Relaxed structures: Cs2NaTiCl6

Films of Cs2NaTiCl6 with (110) faces were cut to different thicknesses. Each has the bulk's composition, and bare surfaces. The in-plane lattice was held at the bulk's, and all atoms relaxed.

The (110) surface of Cs2NaTiCl6 (Fm-3m), 7.3 Å film, spin-polarized, relaxed in r2SCAN:
20
Lattice="7.3572 0 0 0 10.4046 0 0 0 20.0436" pbc="T T F"
Cl 1.937 0 6.561
Cl 5.42 0 6.561
Ti 3.679 0 8.111
Cl 3.679 2.505 8.196
Cl 3.679 7.9 8.196
Cs 0 2.369 8.289
Na 3.679 5.202 8.327
Cs 0 8.036 8.289
Cl 2.035 0 10.034
Cl 5.322 0 10.034
Cl 1.643 5.202 10.009
Cl 5.714 5.202 10.009
Na 0 0 11.716
Cl 0 2.698 11.848
Cs 3.679 2.834 11.754
Cs 3.679 7.571 11.754
Cl 0 7.707 11.848
Ti 0 5.202 11.933
Cl 1.741 5.202 13.482
Cl 5.616 5.202 13.482

The (110) surface of Cs2NaTiCl6 (Fm-3m), 7.3 Å film, spin-polarized, relaxed in PBEsol:
20
Lattice="7.2804 0 0 0 10.296 0 0 0 20.0436" pbc="T T F"
Cl 1.861 0 6.677
Cl 5.419 0 6.677
Ti 3.64 0 8.139
Cl 3.64 2.468 8.18
Cl 3.64 7.828 8.18
Na 3.64 5.148 8.283
Cs 0 2.345 8.398
Cs 0 7.951 8.398
Cl 1.621 5.148 9.98
Cl 5.66 5.148 9.98
Cl 2.02 0 10.063
Cl 5.261 0 10.063
Cs 3.64 2.803 11.646
Cs 3.64 7.493 11.646
Na 0 0 11.76
Cl 0 2.68 11.864
Ti 0 5.148 11.905
Cl 0 7.616 11.864
Cl 1.779 5.148 13.367
Cl 5.501 5.148 13.367

The (110) surface of Cs2NaTiCl6 (Fm-3m), 10.9 Å film, spin-polarized, relaxed in r2SCAN:
30
Lattice="7.3572 0 0 0 10.4046 0 0 0 23.6838" pbc="T T F"
Cl 1.954 0 6.474
Cl 5.403 0 6.474
Ti 3.679 0 8.052
Cs 0 2.347 8.199
Cl 3.679 2.51 8.164
Cl 3.679 7.895 8.164
Cs 0 8.058 8.199
Na 3.679 5.202 8.355
Cl 1.985 0 9.923
Cl 5.372 0 9.923
Cl 1.687 5.202 10.072
Cl 5.67 5.202 10.072
Na 0 0 11.842
Cs 3.679 2.573 11.842
Cl 0 2.798 11.842
Ti 0 5.202 11.842
Cl 0 7.607 11.842
Cs 3.679 7.831 11.842
Cl 1.687 5.202 13.611
Cl 5.67 5.202 13.611
Cl 1.985 0 13.761
Cl 5.372 0 13.761
Na 3.679 5.202 15.328
Cs 0 2.347 15.485
Cl 3.679 2.51 15.52
Cl 3.679 7.895 15.52
Cs 0 8.058 15.485
Ti 3.679 0 15.632
Cl 1.954 0 17.21
Cl 5.403 0 17.21

The (110) surface of Cs2NaTiCl6 (Fm-3m), 10.9 Å film, spin-polarized, relaxed in PBEsol:
30
Lattice="7.2804 0 0 0 10.296 0 0 0 23.6838" pbc="T T F"
Cl 1.89 0 6.59
Cl 5.39 0 6.59
Ti 3.64 0 8.09
Cl 3.64 2.462 8.163
Cl 3.64 7.834 8.163
Cs 0 2.334 8.339
Cs 0 7.962 8.339
Na 3.64 5.148 8.359
Cl 1.985 0 9.944
Cl 5.295 0 9.944
Cl 1.674 5.148 10.085
Cl 5.606 5.148 10.085
Na 0 0 11.842
Cs 3.64 2.556 11.842
Cl 0 2.735 11.842
Ti 0 5.148 11.842
Cl 0 7.561 11.842
Cs 3.64 7.74 11.842
Cl 1.674 5.148 13.599
Cl 5.606 5.148 13.599
Cl 1.985 0 13.74
Cl 5.295 0 13.74
Cs 0 2.334 15.344
Na 3.64 5.148 15.325
Cs 0 7.962 15.344
Cl 3.64 2.462 15.52
Cl 3.64 7.834 15.52
Ti 3.64 0 15.594
Cl 1.89 0 17.094
Cl 5.39 0 17.094

The (110) surface of Cs2NaTiCl6 (Fm-3m), 14.6 Å film, spin-polarized, relaxed in r2SCAN:
40
Lattice="7.3572 0 0 0 10.4046 0 0 0 27.324" pbc="T T F"
Cl 1.952 0 6.464
Cl 5.405 0 6.464
Ti 3.679 0 8.039
Cl 3.679 2.513 8.143
Cl 3.679 7.892 8.143
Cs 0 2.336 8.203
Cs 0 8.069 8.203
Na 3.679 5.202 8.308
Cl 1.996 0 9.916
Cl 5.361 0 9.916
Cl 1.663 5.202 10.02
Cl 5.694 5.202 10.02
Na 0 0 11.827
Cs 3.679 2.578 11.8
Cl 0 2.752 11.816
Ti 0 5.202 11.806
Cl 0 7.653 11.816
Cs 3.679 7.826 11.8
Cl 1.723 5.202 13.499
Cl 5.634 5.202 13.499
Cl 1.955 0 13.825
Cl 5.402 0 13.825
Ti 3.679 0 15.518
Cl 3.679 2.45 15.508
Cs 0 2.624 15.524
Na 3.679 5.202 15.497
Cs 0 7.781 15.524
Cl 3.679 7.954 15.508
Cl 2.015 0 17.304
Cl 5.342 0 17.304
Cl 1.682 5.202 17.408
Cl 5.675 5.202 17.408
Na 0 0 19.016
Cs 3.679 2.867 19.121
Cs 3.679 7.538 19.121
Cl 0 2.69 19.181
Cl 0 7.715 19.181
Ti 0 5.202 19.285
Cl 1.726 5.202 20.86
Cl 5.631 5.202 20.86

The (110) surface of Cs2NaTiCl6 (Fm-3m), 14.6 Å film, spin-polarized, relaxed in PBEsol:
40
Lattice="7.2804 0 0 0 10.296 0 0 0 27.324" pbc="T T F"
Cl 1.893 0 6.607
Cl 5.388 0 6.607
Ti 3.64 0 8.11
Cl 3.64 2.458 8.177
Cl 3.64 7.838 8.177
Na 3.64 5.148 8.334
Cs 0 2.331 8.355
Cs 0 7.964 8.355
Cl 1.986 0 9.965
Cl 5.294 0 9.965
Cl 1.66 5.148 10.04
Cl 5.621 5.148 10.04
Cs 3.64 2.559 11.839
Cl 0 2.734 11.829
Ti 0 5.148 11.815
Cl 0 7.562 11.829
Cs 3.64 7.737 11.839
Na 0 0 11.883
Cl 1.723 5.148 13.491
Cl 5.558 5.148 13.491
Cl 1.918 0 13.833
Cl 5.363 0 13.833
Na 3.64 5.148 15.441
Ti 3.64 0 15.509
Cl 3.64 2.414 15.495
Cs 0 2.589 15.485
Cs 0 7.707 15.485
Cl 3.64 7.882 15.495
Cl 1.98 0 17.284
Cl 5.3 0 17.284
Cl 1.654 5.148 17.359
Cl 5.626 5.148 17.359
Na 0 0 18.99
Cs 3.64 2.817 18.969
Cs 3.64 7.479 18.969
Cl 0 2.69 19.147
Cl 0 7.606 19.147
Ti 0 5.148 19.214
Cl 1.747 5.148 20.717
Cl 5.533 5.148 20.717
